Au12Bi3Sb (Fmm2)

This crystal was modelled from Ag3Sn (Pmmn) by replacing 25% of the Sn by Sb in an ordered pattern, then replacing Ag by Au, then replacing Sn by Bi.

Method
The geometry is from r2SCAN (VASP, 450 eV cutoff) under symmetry constraints. Values from PBEsol (VASP) and the machine-learned potential SevenNet-l3i5 follow a separate relaxation.

Computing times, on virtual CPUs of a shared Intel Xeon server
Method | k-points | One run
r2SCAN (VASP) | 5×5×5 | not given
r2SCAN (GPAW) | 5×5×5 | 21 min on 8 CPUs
PBEsol (VASP) | 5×5×5 | not given
TM (VASP) | 5×5×5 | not given
SevenNet-l3i5 | n/a | under 1 s on 1 CPU
One run is the wall time to compute the 16-atom cell from scratch, at fixed geometry with those k-points, plus any analysis of its bands, orbitals and charges, which differs between methods.

The cell's proportions changed by 25% as it relaxed. The density of states is a broadened average over interpolated bands, and can be 20% or more from the value at the Fermi level itself.

Structure
data_Au12Bi3Sb
_symmetry_space_group_name_H-M 'Fmm2'
_symmetry_Int_Tables_number 42
_cell_length_a 9.102
_cell_length_b 11.765
_cell_length_c 12.453
_cell_angle_alpha 90
_cell_angle_beta 90
_cell_angle_gamma 90
loop_
_atom_site_label
_atom_site_fract_x
_atom_site_fract_y
_atom_site_fract_z
Au1 0 0.2615 0.3647
Au2 0.2589 0 0.1368
Au3 0 0.1205 0.0735
Au4 0 0.3632 0.0694
Au5 0.2467 0.1224 0.4295
Sb1 0 0 0.7895
Bi1 0 0 0.3146
Bi2 0.25 0.25 0.1946

Properties
Formation energy (eV/atom): r2SCAN gives 0.054, PBEsol gives 0.013, SevenNet-l3i5 gives 0.008
Volume per atom (Å³): r2SCAN gives 20.84, PBEsol gives 20.02, SevenNet-l3i5 gives 21.53
Density of states within 0.4 eV of E_F (states/eV per atom): r2SCAN gives 0.35, PBEsol gives 0.36

It has no band gap in r2SCAN.

Stability
At 0 K, SevenNet-l3i5 finds a vibration that is very soft or unstable. In r2SCAN it is unstable against its elements.